Relaxed structures: BaLa2ZrO6

In BaLa2ZrO6, every Ba atom was replaced by Ca, Sr or Pb. Each began in the structure of BaLa2ZrO6, and the atoms and the lattice relaxed within its symmetry.

CaLa2ZrO6 (P21/c), relaxed in PBEsol (VASP):
{"group": "P2_1/c", "cell": {"a": 8.279, "b": 5.771, "c": 5.976, "beta": 90.12}, "sites": [["Ca", "2c", 0, 0, 0.5], ["La", "4e", 0.2323, 0.0124, 0.9455], ["O", "4e", 0.0541, 0.1711, 0.1746], ["O", "4e", 0.2679, 0.618, 0.0442], ["O", "4e", 0.4353, 0.215, 0.2148], ["Zr", "2d", 0.5, 0, 0.5]]}

SrLa2ZrO6 (P21/c), held on the lattice of BaLa2ZrO6, relaxed in PBEsol (VASP):
{"group": "P2_1/c", "cell": {"a": 10.091, "b": 5.531, "c": 6.014, "beta": 91.01}, "sites": [["La", "4e", 0.2717, 0.5473, 0.5522], ["O", "4e", 0.1277, 0.711, 0.2862], ["O", "4e", 0.3075, 0.1312, 0.4453], ["O", "4e", 0.4381, 0.7128, 0.2819], ["Sr", "2c", 0, 0, 0.5], ["Zr", "2d", 0.5, 0, 0.5]]}
